Relaxed structures: WS2

Sheets with different numbers of (001) layers were taken from layered WS2, stacked as in the bulk. Each sheet stands free in vacuum, and its atoms and in-plane lattice relaxed.

A sheet of WS2 (Pmn21), 1 layer, relaxed in PBE+D3(BJ) (VASP):
6
Lattice="5.6802 0 0 0 3.1663 0 0 0 16.45" pbc="T T F"
S 0.612 0 6.476
S 3.497 1.583 6.884
W 5.655 1.583 8.161
W 2.235 0 8.287
S 4.393 0 9.564
S 1.598 1.583 9.972

A sheet of WS2 (Pmn21), 2 layers, relaxed in PBE+D3(BJ) (VASP):
12
Lattice="5.6809 0 0 0 3.1853 0 0 0 22.3137" pbc="T T F"
S 0.652 0 6.478
S 3.52 1.593 6.878
W 0.001 1.593 8.152
W 2.268 0 8.286
S 4.431 0 9.534
S 1.624 1.593 9.949
S 5.024 1.593 12.363
S 2.162 0 12.779
W 5.678 0 14.02
W 3.412 1.593 14.164
S 1.25 1.593 15.433
S 4.064 0 15.835
